Relaxed structures: B8N7P

A uniaxial stress strained B8N7P along [010]. Positive strain is tensile. Indices refer to the conventional cell of the ordered crystal (Pm). The atoms and the rest of the lattice relaxed, so that the only stress is the imposed one.

B8N7P (Pm), -1.6% uniaxial strain along [010], relaxed in PBEsol (VASP):
{"group": "Pm", "cell": {"a": 4.602, "b": 2.592, "c": 8.804, "beta": 99.93}, "sites": [["B", "1a", 0.0074, 0, 0.0259], ["B", "1a", 0.278, 0, 0.7402], ["B", "1a", 0.498, 0, 0.4908], ["B", "1a", 0.7484, 0, 0.254], ["B", "1b", 0.0016, 0.5, 0.4973], ["B", "1b", 0.2555, 0.5, 0.2553], ["B", "1b", 0.5025, 0.5, 0.0051], ["B", "1b", 0.7049, 0.5, 0.7282], ["N", "1a", 0.1935, 0, 0.5558], ["N", "1a", 0.4382, 0, 0.3131], ["N", "1a", 0.6852, 0, 0.071], ["N", "1b", 0.1957, 0.5, 0.0769], ["N", "1b", 0.4374, 0.5, 0.8097], ["N", "1b", 0.6779, 0.5, 0.5496], ["N", "1b", 0.938, 0.5, 0.3139], ["P", "1a", 0.9378, 0, 0.8133]]}

B8N7P (Pm), -0.8% uniaxial strain along [010], relaxed in PBEsol (VASP):
{"group": "Pm", "cell": {"a": 4.596, "b": 2.613, "c": 8.799, "beta": 100.02}, "sites": [["B", "1a", 0.0075, 0, 0.0258], ["B", "1a", 0.2784, 0, 0.7403], ["B", "1a", 0.4981, 0, 0.4909], ["B", "1a", 0.7483, 0, 0.2539], ["B", "1b", 0.0015, 0.5, 0.4973], ["B", "1b", 0.2554, 0.5, 0.2552], ["B", "1b", 0.5022, 0.5, 0.0049], ["B", "1b", 0.7057, 0.5, 0.7286], ["N", "1a", 0.1936, 0, 0.5559], ["N", "1a", 0.4381, 0, 0.3131], ["N", "1a", 0.6852, 0, 0.0709], ["N", "1b", 0.1956, 0.5, 0.0768], ["N", "1b", 0.4372, 0.5, 0.8098], ["N", "1b", 0.6778, 0.5, 0.5497], ["N", "1b", 0.9381, 0.5, 0.3138], ["P", "1a", 0.9373, 0, 0.813]]}

B8N7P (Pm), +0.8% uniaxial strain along [010], relaxed in PBEsol (VASP):
{"group": "Pm", "cell": {"a": 4.585, "b": 2.655, "c": 8.79, "beta": 100.17}, "sites": [["B", "1a", 0.0076, 0, 0.0259], ["B", "1a", 0.2788, 0, 0.7403], ["B", "1a", 0.4981, 0, 0.491], ["B", "1a", 0.7479, 0, 0.2538], ["B", "1b", 0.0011, 0.5, 0.4973], ["B", "1b", 0.2552, 0.5, 0.2552], ["B", "1b", 0.5019, 0.5, 0.0047], ["B", "1b", 0.707, 0.5, 0.7292], ["N", "1a", 0.1938, 0, 0.556], ["N", "1a", 0.4381, 0, 0.313], ["N", "1a", 0.6852, 0, 0.0709], ["N", "1b", 0.1958, 0.5, 0.0766], ["N", "1b", 0.4368, 0.5, 0.8099], ["N", "1b", 0.6778, 0.5, 0.5497], ["N", "1b", 0.9382, 0.5, 0.3138], ["P", "1a", 0.9368, 0, 0.8128]]}

B8N7P (Pm), +1.6% uniaxial strain along [010], relaxed in PBEsol (VASP):
{"group": "Pm", "cell": {"a": 4.579, "b": 2.676, "c": 8.786, "beta": 100.25}, "sites": [["B", "1a", 0.0076, 0, 0.0259], ["B", "1a", 0.2791, 0, 0.7403], ["B", "1a", 0.498, 0, 0.491], ["B", "1a", 0.7477, 0, 0.2537], ["B", "1b", 0.0009, 0.5, 0.4972], ["B", "1b", 0.2551, 0.5, 0.2552], ["B", "1b", 0.5016, 0.5, 0.0045], ["B", "1b", 0.7076, 0.5, 0.7294], ["N", "1a", 0.1939, 0, 0.556], ["N", "1a", 0.4381, 0, 0.313], ["N", "1a", 0.6852, 0, 0.0709], ["N", "1b", 0.1958, 0.5, 0.0765], ["N", "1b", 0.4367, 0.5, 0.8099], ["N", "1b", 0.6777, 0.5, 0.5497], ["N", "1b", 0.9382, 0.5, 0.3138], ["P", "1a", 0.9365, 0, 0.8127]]}

B8N7P (Pm), +1.6% uniaxial strain along [010], other dimensions held, relaxed in PBEsol (VASP):
{"group": "Pm", "cell": {"a": 4.591, "b": 2.676, "c": 8.794, "beta": 100.1}, "sites": [["B", "1a", 0.0077, 0, 0.0259], ["B", "1a", 0.2789, 0, 0.7403], ["B", "1a", 0.4979, 0, 0.491], ["B", "1a", 0.7477, 0, 0.2537], ["B", "1b", 0.0009, 0.5, 0.4972], ["B", "1b", 0.2551, 0.5, 0.2552], ["B", "1b", 0.5018, 0.5, 0.0046], ["B", "1b", 0.7076, 0.5, 0.7295], ["N", "1a", 0.1938, 0, 0.556], ["N", "1a", 0.4381, 0, 0.313], ["N", "1a", 0.6854, 0, 0.0709], ["N", "1b", 0.1959, 0.5, 0.0766], ["N", "1b", 0.4367, 0.5, 0.8098], ["N", "1b", 0.6776, 0.5, 0.5498], ["N", "1b", 0.9382, 0.5, 0.3139], ["P", "1a", 0.9365, 0, 0.8126]]}
